Relaxed structures: Cs2SnI6

One point defect at a time was put into Cs2SnI6: Cs vacancy; Sn interstitial. The perfect cell has 36 atoms. Its lattice was held, and the atoms relaxed.

A neutral Sn interstitial in Cs2SnI6 (Fm-3m), 36-atom cell, spin-polarized, relaxed in PBE (VASP):
37
Lattice="6.9554 -4.9182 -8.5186 -6.9554 -9.8364 0 -6.9554 4.9182 -8.5186" pbc="T T T"
I -1.834 -6.073 -14.816
Cs -5.164 -7.474 -13.009
Cs -1.511 -2.428 -12.997
I -1.757 -9.824 -12.781
I -8.354 -5.002 -12.476
I -4.751 -3.269 -10.851
I 5.218 -3.729 -10.587
I -8.507 -1.332 -10.582
I 1.668 -1.222 -10.613
I -1.95 0.845 -10.592
I -1.598 -6.217 -10.505
I -5.547 -7.158 -8.98
Cs -1.667 -9.976 -8.645
Cs 1.942 -4.959 -8.643
Sn -6.961 -9.822 -8.533
Sn -3.48 -4.911 -8.525
I -8.635 2.52 -8.512
Cs -8.914 -4.855 -8.424
Cs -5.301 0.161 -8.422
I -1.423 -2.652 -8.088
I -5.372 -3.597 -6.56
I -5.018 -10.654 -6.475
I -8.639 -8.588 -6.454
I 1.537 -8.482 -6.485
I -12.19 -6.088 -6.481
I -1.687 -13.553 -6.446
I -2.219 -6.547 -6.21
I 1.388 -4.815 -4.588
Sn 0 -7.37 -4.268
Sn -6.961 -2.45 -4.272
I -5.212 0.007 -4.281
Cs -5.462 -7.388 -4.068
Cs -1.808 -2.347 -4.061
I -5.133 -3.745 -2.248
I 1.67 -1.181 -2.103
Sn -6.964 -9.827 -0.015
I -5.291 -7.419 -0.037
